CuInGa4O8 (F-43m)

This crystal was built from CuInAl4O8 (F-43m; itself made from MgAl2O4 by substitution) by replacing Al by Ga.

Method
r2SCAN: meta-GGA DFT (our DFT code), gave the structure
PBEsol: plane-wave DFT (our DFT code), relaxed for itself
MACE-MPA-0: machine-learned potential, relaxed for itself

Computing times, on virtual CPUs of a shared Intel Xeon server
Method | k-points | One run
r2SCAN (our DFT code) | 7×7×7 | 2.9 min on 1 CPU
PBEsol (our DFT code) | 7×7×7 | 90 s on 1 CPU
r2SCAN (our DFT code, second run) | 7×7×7 | 96 s on 1 CPU
HSE06 (VASP) | 6×6×6 | not given
MACE-MPA-0 | n/a | under 1 s on 1 CPU
One run is the wall time to compute the 14-atom cell from scratch, at fixed geometry with those k-points, plus any analysis of its bands, orbitals and charges, which differs between methods. HSE06 (VASP) takes its exact exchange from every second k-point along each axis.

r2SCAN often misses the gap of magnetic compounds like this one. The density of states is a broadened average over interpolated bands, and can be 20% or more from the value at the Fermi level itself. The spins were started parallel, and another order may lie lower.

Structure
The crystal is cubic (F-43m). Its primitive cell in fractional coordinates:
a, b, c = 5.99, 5.99, 5.99 Å; α, β, γ = 60°, 60°, 60°
O 0.6389 0.0834 0.6389
O 0.1094 0.1094 0.6717
O 0.1094 0.1094 0.1094
O 0.6717 0.1094 0.1094
O 0.6389 0.6389 0.6389
O 0.0834 0.6389 0.6389
O 0.1094 0.6717 0.1094
O 0.6389 0.6389 0.0834
Ga 0.8718 0.8718 0.3845
Ga 0.8718 0.3845 0.8718
Ga 0.3845 0.8718 0.8718
Ga 0.8718 0.8718 0.8718
Cu 0.5 0.5 0.5
In 0.25 0.25 0.25

Properties
Property | r2SCAN | PBEsol | MACE-MPA-0
Formation energy (eV/atom) | −1.807 | −1.667 | −1.742
Spin moment per atom (μB) | 0.01 | 0.01 | n/a
Volume per atom (Å³) | 10.85 | 10.88 | 11.33
Bulk modulus (GPa) | n/a | 174 | 150
Density of states within 0.4 eV of E_F (states/eV per atom) | 0.47 | 0.49 | n/a
Shear modulus (GPa) | n/a | 53 | 57
Debye temperature from elasticity (K) | n/a | 437 | 453

It has no band gap in r2SCAN, and the states at the Fermi level are mainly Cu d.

Stability
At 0 K, r2SCAN finds no imaginary vibration at the zone centre.